Relaxed structures: Cd2MgS3

One point defect at a time was put into Cd2MgS3: S vacancy (next to 1 Cd and 3 Mg); Mg vacancy. The perfect cell has 24 atoms. Its lattice was held, and the atoms relaxed.

A neutral S vacancy (next to 1 Cd and 3 Mg) in Cd2MgS3 (P3m1), 24-atom cell, relaxed in PBEsol (VASP):
{"group": "P3m1", "cell": {"a": 8.171, "c": 9.974}, "sites": [["Cd", "1a", 0, 0, 0.9169], ["Cd", "1c", "2/3", "1/3", 0.3486], ["Cd", "3d", 0.006, 0.503, 0.0076], ["Cd", "3d", 0.164, 0.3279, 0.3284], ["Mg", "1b", "1/3", "2/3", 0.6626], ["Mg", "3d", 0.3359, 0.1679, 0.6799], ["S", "1b", "1/3", "2/3", 0.415], ["S", "1c", "2/3", "1/3", 0.0937], ["S", "3d", 0.0036, 0.5018, 0.7485], ["S", "3d", 0.1556, 0.3113, 0.075], ["S", "3d", 0.3271, 0.1635, 0.4344]]}

A neutral S vacancy (next to 1 Cd and 3 Mg) in Cd2MgS3 (P3m1), 24-atom cell, relaxed in LDA (SIESTA):
{"group": "P3m1", "cell": {"a": 8.119, "c": 9.885}, "sites": [["Cd", "1a", 0, 0, 0.9172], ["Cd", "1c", "2/3", "1/3", 0.3492], ["Cd", "3d", 0.0064, 0.5032, 0.0079], ["Cd", "3d", 0.1632, 0.3264, 0.3276], ["Mg", "1b", "1/3", "2/3", 0.6613], ["Mg", "3d", 0.3288, 0.1644, 0.6829], ["S", "1b", "1/3", "2/3", 0.411], ["S", "1c", "2/3", "1/3", 0.0938], ["S", "3d", 0.0038, 0.5019, 0.7493], ["S", "3d", 0.1548, 0.3095, 0.0736], ["S", "3d", 0.3268, 0.1634, 0.434]]}

A neutral Mg vacancy in Cd2MgS3 (P3m1), 24-atom cell, spin-polarized, relaxed in PBEsol (VASP):
{"group": "P3m1", "cell": {"a": 8.171, "c": 9.974}, "sites": [["Cd", "1a", 0, 0, 0.9984], ["Cd", "1c", "2/3", "1/3", 0.3379], ["Cd", "3d", 0.1727, 0.3454, 0.3388], ["Cd", "3d", 0.5, 0.0001, 0.9893], ["Mg", "3d", 0.3309, 0.1655, 0.6671], ["S", "1a", 0, 0, 0.7445], ["S", "1b", "1/3", "2/3", 0.441], ["S", "1c", "2/3", "1/3", 0.0843], ["S", "3d", 0.1681, 0.3363, 0.0847], ["S", "3d", 0.3307, 0.1653, 0.4205], ["S", "3d", 0.5057, 0.0114, 0.7412]]}

A neutral Mg vacancy in Cd2MgS3 (P3m1), 24-atom cell, spin-polarized, relaxed in LDA (SIESTA):
{"group": "P3m1", "cell": {"a": 8.119, "c": 9.885}, "sites": [["Cd", "1a", 0, 0, 0.0011], ["Cd", "1c", "2/3", "1/3", 0.3334], ["Cd", "3d", 0.0021, 0.5011, 0.9865], ["Cd", "3d", 0.1733, 0.3467, 0.3408], ["Mg", "3d", 0.3346, 0.1673, 0.6704], ["S", "1a", 0, 0, 0.7467], ["S", "1b", "1/3", "2/3", 0.4481], ["S", "1c", "2/3", "1/3", 0.079], ["S", "3d", 0.0049, 0.5024, 0.7373], ["S", "3d", 0.1688, 0.3376, 0.086], ["S", "3d", 0.332, 0.166, 0.42]]}
